Trigonal Zr4AlN5 from first principles

Zr4AlN5 was built from Zr4CrN5 (R-3m; itself made from ZrN by substitution) by replacing Cr by Al.

VASP relaxed the cell in r2SCAN, with PBE PAW potentials (N, Al, Zr_sv), a 520 eV cutoff, Gaussian smearing of 0.1 eV. A copy was also relaxed with the machine-learned potential MACE-MPA-0.

Computing times, on virtual CPUs of a shared Intel Xeon server
Method | k-points | One run
r2SCAN (VASP) | 12×12×12 | 2.1 min on 12 CPUs
HSE06 (VASP) | 6×6×6 | 73 min on 16 CPUs
MACE-MPA-0 | n/a | under 1 s on 1 CPU
One run is the wall time to compute the 10-atom cell from scratch, at fixed geometry with those k-points, plus any analysis of its bands, orbitals and charges, which differs between methods.

The density of states is a broadened average over interpolated bands, and can be 20% or more from the value at the Fermi level itself.

Trigonal, R-3m (No. 166, hexagonal axes), with a = 3.174 Å, c = 39.203 Å
N 3a (0, 0, 0), 6c (0, 0, 0.4023), 6c (0, 0, 0.1948)
Al 3b (0, 0, 1/2)
Zr 6c (0, 0, 0.2983), 6c (0, 0, 0.1015)

Property | Method and value
Formation energy (eV/atom) | r2SCAN gives −1.783, MACE-MPA-0 gives −1.542
Volume per atom (Å³) | r2SCAN gives 11.40, MACE-MPA-0 gives 11.62
Bulk modulus (GPa) | MACE-MPA-0 gives 233
Density of states at E_F (states/eV per atom) | r2SCAN gives 0.22

It has no band gap in r2SCAN, and the states at the Fermi level are mainly Zr d.

At 0 K, MACE-MPA-0 finds no imaginary vibration in a supercell of 40 atoms.